Relaxed structures: In2Ga2Se5Te

Sheets with different numbers of (100) layers were taken from layered In2Ga2Se5Te, stacked as in the bulk. Indices refer to the conventional cell of the ordered crystal (Cm). Each sheet stands free in vacuum, and its atoms and in-plane lattice relaxed.

In2Ga2Se5Te (Cm), relaxed in rVV10:
{"group": "Cm", "cell": {"a": 19.908, "b": 4.045, "c": 7.089, "beta": 98.81}, "sites": [["Ga", "2a", 0.1078, 0.5, 0.3935], ["Ga", "2a", 0.3887, 0.5, 0.1896], ["In", "2a", 0.1162, 0, 0.8989], ["In", "2a", 0.4149, 0, 0.6619], ["Se", "2a", 0.1667, 0, 0.5675], ["Se", "2a", 0.1733, 0.5, 0.1148], ["Se", "2a", 0.3341, 0.5, 0.4803], ["Se", "2a", 0.485, 0, 0.34], ["Se", "2a", 0.4865, 0.5, 0.8784], ["Te", "2a", 0.3268, 0, 0.9753]]}

In2Ga2Se5Te (Cm), relaxed in r2SCAN+D4:
{"group": "Cm", "cell": {"a": 19.871, "b": 3.978, "c": 6.892, "beta": 97.11}, "sites": [["Ga", "2a", 0.107, 0.5, 0.4019], ["Ga", "2a", 0.4008, 0.5, 0.1721], ["In", "2a", 0.1113, 0, 0.9102], ["In", "2a", 0.4086, 0, 0.6576], ["Se", "2a", 0.1622, 0, 0.5742], ["Se", "2a", 0.1695, 0.5, 0.1152], ["Se", "2a", 0.3395, 0.5, 0.4625], ["Se", "2a", 0.4835, 0.5, 0.8755], ["Se", "2a", 0.4879, 0, 0.3484], ["Te", "2a", 0.3299, 0, 0.9823]]}

A sheet of In2Ga2Se5Te (Cm), 1 layer, relaxed in r2SCAN+D3(BJ):
10
Lattice="3.9921 -0.0069 0 -0.0122 6.8427 0 0 0 19.8183" pbc="T T F"
Se 1.925 0.461 6.535
Se 3.901 3.652 6.687
In 3.906 6.076 7.738
Ga 1.903 2.6 7.779
Se 1.979 2.399 10.089
Se 0.02 6.033 10.248
In 2.04 4.626 11.708
Ga 0.106 1.283 11.931
Se 0.044 3.454 13.051
Te 2.085 0.179 13.312

A sheet of In2Ga2Se5Te (Cm), 1 layer, relaxed in rVV10:
10
Lattice="4.0721 -0.0054 0 -0.0096 6.9864 0 0 0 19.8183" pbc="T T F"
Se 1.973 0.455 6.462
Se 3.986 3.707 6.609
Ga 1.948 2.638 7.743
In 3.999 6.178 7.684
Se 2.026 2.428 10.105
Se 0.014 6.173 10.25
In 2.072 4.731 11.684
Ga 0.101 1.349 12.035
Se 0.038 3.579 13.124
Te 2.123 0.177 13.384

A sheet of In2Ga2Se5Te (Cm), 2 layers, relaxed in r2SCAN+D3(BJ):
20
Lattice="3.9656 -0.016 0 -0.0277 6.9353 0 0 0 29.6562" pbc="T T F"
Se 1.355 0.224 6.515
Se 3.242 3.383 6.668
In 3.303 5.833 7.651
Ga 1.246 2.354 7.795
Se 1.571 2.374 10.117
Se 3.706 6.045 10.099
In 1.829 4.828 11.553
Ga 0.097 1.661 12.104
Se 3.85 3.828 13.097
Te 2.064 0.352 13.225
Se 0.044 1.772 16.417
Se 1.927 4.923 16.549
In 2.019 0.436 17.534
Ga 3.897 3.886 17.685
Se 2.42 0.664 19.984
Se 0.261 3.935 20.003
In 0.517 6.393 21.447
Ga 2.756 3.198 21.986
Se 2.541 5.379 22.982
Te 0.757 1.917 23.125

A sheet of In2Ga2Se5Te (Cm), 2 layers, relaxed in rVV10:
20
Lattice="4.0501 -0.0115 0 -0.0199 7.0727 0 0 0 29.6562" pbc="T T F"
Se 1.417 0.224 6.427
Se 3.334 3.432 6.591
In 3.422 5.938 7.565
Ga 1.293 2.394 7.757
Se 1.623 2.337 10.14
Se 3.76 6.18 10.082
In 1.834 4.86 11.47
Ga 0.093 1.705 12.241
Se 3.917 3.956 13.152
Te 2.106 0.31 13.286
Se 0.062 1.832 16.349
Se 1.975 5.028 16.488
In 2.086 0.459 17.468
Ga 3.984 3.987 17.671
Se 2.436 0.73 19.984
Se 0.284 3.97 20.05
In 0.501 6.502 21.392
Ga 2.821 3.316 22.144
Se 2.588 5.573 23.06
Te 0.781 1.953 23.218

A sheet of In2Ga2Se5Te (Cm), 2 layers, relaxed in r2SCAN+D4:
20
Lattice="3.97 -0.0163 0 -0.0282 6.9434 0 0 0 29.6562" pbc="T T F"
Se 1.349 0.221 6.492
Se 3.237 3.382 6.645
In 3.298 5.836 7.624
Ga 1.239 2.353 7.772
Se 1.567 2.377 10.094
Se 3.705 6.049 10.073
In 1.827 4.836 11.53
Ga 0.097 1.666 12.085
Se 3.853 3.834 13.074
Te 2.067 0.354 13.204
Se 0.048 1.768 16.439
Se 1.932 4.924 16.572
In 2.026 0.431 17.557
Ga 3.904 3.885 17.707
Se 2.425 0.666 20.006
Se 0.263 3.945 20.026
In 0.522 6.408 21.474
Ga 2.767 3.206 22.009
Se 2.55 5.389 23.005
Te 0.766 1.926 23.148
